Pd5RhCo10 (C222)

This crystal was derived from Rh3Co5 (I-4m2) by replacing 83.3% of the Rh by Ir in an ordered pattern, then replacing Ir by Pd.

Method
We optimised the atoms and lattice with plane-wave PBEsol in VASP, keeping the symmetry. We then ran r2SCAN (VASP) on the result. For comparison we relaxed it with the machine-learned potential PET-OMat-S.

Computing times, on virtual CPUs of a shared Intel Xeon server
Method | k-points | One run
PBEsol (VASP) | 6×6×6 | 3.8 min on 16 CPUs
r2SCAN (VASP) | 6×6×6 | 12 min on 16 CPUs
PET-OMat-S | n/a | under 1 s on 1 CPU
One run is the wall time to compute the 16-atom cell from scratch, at fixed geometry with those k-points, plus any analysis of its bands, orbitals and charges, which differs between methods.

The density of states is a broadened average over interpolated bands, and can be 20% or more from the value at the Fermi level itself. The spins were started parallel, and another order may lie lower.

Structure
The crystal is orthorhombic (C222). Its primitive cell in extended XYZ format, in Å:
16
Lattice="-3.638 3.638 0 -3.6372 -3.6372 0 1.8186 1.8186 7.2973" pbc="T T T"
Co 0 0 0
Co -3.638 0 0
Co 0 0 3.66
Co -3.638 0 3.645
Co -1.819 1.819 3.652
Co -1.819 -1.819 3.638
Co -5.448 0.01 1.891
Co -1.827 -0.009 1.891
Co -1.829 3.63 5.406
Co -1.809 0.008 5.406
Rh -1.819 -1.819 0
Pd -1.819 1.819 0
Pd -3.639 1.826 1.89
Pd -3.636 -1.826 1.89
Pd -3.645 1.82 5.407
Pd 0.007 1.818 5.407

Properties
Formation energy (eV/atom): PBEsol gives 0.084, PET-OMat-S gives 0.067
Spin moment per atom (μB): PBEsol gives 1.26, r2SCAN gives 1.37
Volume per atom (Å³): PBEsol gives 12.07, PET-OMat-S gives 12.63
Bulk modulus (GPa): PET-OMat-S gives 150
Density of states within 0.4 eV of E_F (states/eV per atom): PBEsol gives 1.15, r2SCAN gives 0.77

It has no band gap in PBEsol, and the states at the Fermi level are mainly Co d.

Stability
At 0 K, PET-OMat-S finds no imaginary vibration in a supercell of 64 atoms. In PBEsol it is unstable against its elements.